Relaxed structures: Ca4GeSe5

In Ca4GeSe5, a fraction x of the Se atoms was replaced by Te. Every composition used one cell of 10 atoms with 5 of these sites, and the atoms and the lattice relaxed.

Ca4GeSe5 (I4), relaxed in HSE06 (VASP):
{"group": "I4", "cell": {"a": 9.338, "c": 5.923}, "sites": [["Ca", "8c", 0.1009, 0.3005, 0.9994], ["Ge", "2a", 0, 0, 0.4677], ["Se", "2a", 0, 0, 0.0374], ["Se", "8c", 0.0984, 0.2957, 0.498]]}

Ca4GeTeSe4 (I4/m), relaxed in PBEsol (GPAW):
{"group": "I4/m", "cell": {"a": 9.369, "c": 5.872}, "sites": [["Ca", "8h", 0.1053, 0.31, 0.5], ["Ge", "2a", 0, 0, 0], ["Se", "8h", 0.1002, 0.2939, 0], ["Te", "2b", 0, 0, 0.5]]}

Ca4GeTe3Se2 (P1), relaxed in PBEsol (GPAW):
10
Lattice="-4.8326 4.8029 3.104 4.7991 -4.8046 3.0539 4.8132 4.7851 -3.1067" pbc="T T T"
Ca 2.758 1.022 -0.035
Te 5.738 1.985 -0.043
Se 1.968 3.873 0.012
Ca 0.936 6.681 -0.024
Ge 4.696 4.766 0.246
Se 4.788 4.754 2.84
Te 2.744 0.887 3.05
Ca 3.986 -1.99 3.053
Te -0.929 2.839 3.085
Ca 2.01 3.885 3.076

Ca4GeTe3Se2 (P1), relaxed in r2SCAN (VASP):
10
Lattice="-4.8979 4.8703 3.1469 4.871 -4.8704 3.1047 4.8817 4.8542 -3.1472" pbc="T T T"
Ca 2.794 1.049 -0.029
Te 5.822 2.002 -0.034
Se 1.968 3.914 0.014
Ca 0.968 6.763 -0.02
Ge 4.804 4.844 0.293
Se 4.861 4.826 2.852
Ca 4.037 -2.012 3.102
Te 2.8 0.914 3.104
Te -0.945 2.886 3.131
Ca 2.035 3.939 3.123

Ca4GeTe4Se (I4), relaxed in PBEsol (GPAW):
{"group": "I4", "cell": {"a": 9.725, "c": 6.245}, "sites": [["Ca", "8c", 0.0948, 0.2898, 0.0018], ["Ge", "2a", 0, 0, 0.4502], ["Se", "2a", 0, 0, 0.0348], ["Te", "8c", 0.0938, 0.2918, 0.5006]]}

Ca4GeTe4Se (I4), relaxed in r2SCAN (VASP):
{"group": "I4", "cell": {"a": 9.869, "c": 6.341}, "sites": [["Ca", "8c", 0.0955, 0.2903, 0.0018], ["Ge", "2a", 0, 0, 0.4451], ["Se", "2a", 0, 0, 0.0404], ["Te", "8c", 0.0947, 0.2929, 0.5005]]}
